Relaxed structures: SnGeSiSe6

Biaxial strain was applied to SnGeSiSe6 in the (100) plane. Positive strain is tensile. Indices refer to the conventional cell of the ordered crystal (P2). The atoms and the rest of the lattice relaxed, so that the only stress is the imposed one.

SnGeSiSe6 (P2), -0.8% biaxial strain in the (100) plane, relaxed in PBEsol (VASP):
{"group": "P2", "cell": {"a": 6.868, "b": 7.532, "c": 6.904, "beta": 117.72}, "sites": [["Ge", "1b", 0, 0.9922, 0.5], ["Se", "2e", 0.1435, 0.157, 0.302], ["Se", "2e", 0.1732, 0.8276, 0.8378], ["Se", "2e", 0.3128, 0.5154, 0.1434], ["Si", "1c", 0.5, 0.6727, 0], ["Sn", "1d", 0.5, 0.3352, 0.5]]}

SnGeSiSe6 (P2), +0.8% biaxial strain in the (100) plane, relaxed in PBEsol (VASP):
{"group": "P2", "cell": {"a": 6.8, "b": 7.653, "c": 7.016, "beta": 118.93}, "sites": [["Ge", "1b", 0, 0.9933, 0.5], ["Se", "2e", 0.1393, 0.1588, 0.3034], ["Se", "2e", 0.1676, 0.8243, 0.8332], ["Se", "2e", 0.3118, 0.515, 0.1409], ["Si", "1c", 0.5, 0.6703, 0], ["Sn", "1d", 0.5, 0.3402, 0.5]]}

SnGeSiSe6 (P2), +1.6% biaxial strain in the (100) plane, relaxed in PBEsol (VASP):
{"group": "P2", "cell": {"a": 6.767, "b": 7.714, "c": 6.971, "beta": 118.07}, "sites": [["Ge", "1d", 0.5, 0.0064, 0.5], ["Se", "2e", 0.1671, 0.8403, 0.304], ["Se", "2e", 0.1716, 0.485, 0.8601], ["Se", "2e", 0.3339, 0.1772, 0.1691], ["Si", "1c", 0.5, 0.3308, 0], ["Sn", "1b", 0, 0.6577, 0.5]]}

SnGeSiSe6 (P2), +1.6% biaxial strain in the (100) plane, other dimensions held, relaxed in PBEsol (VASP):
{"group": "P2", "cell": {"a": 6.857, "b": 7.714, "c": 7.071, "beta": 118.7}, "sites": [["Ge", "1b", 0, 0.9921, 0.5], ["Se", "2e", 0.1422, 0.1577, 0.3074], ["Se", "2e", 0.1692, 0.8241, 0.8327], ["Se", "2e", 0.3153, 0.5164, 0.1432], ["Si", "1c", 0.5, 0.6712, 0], ["Sn", "1d", 0.5, 0.3402, 0.5]]}
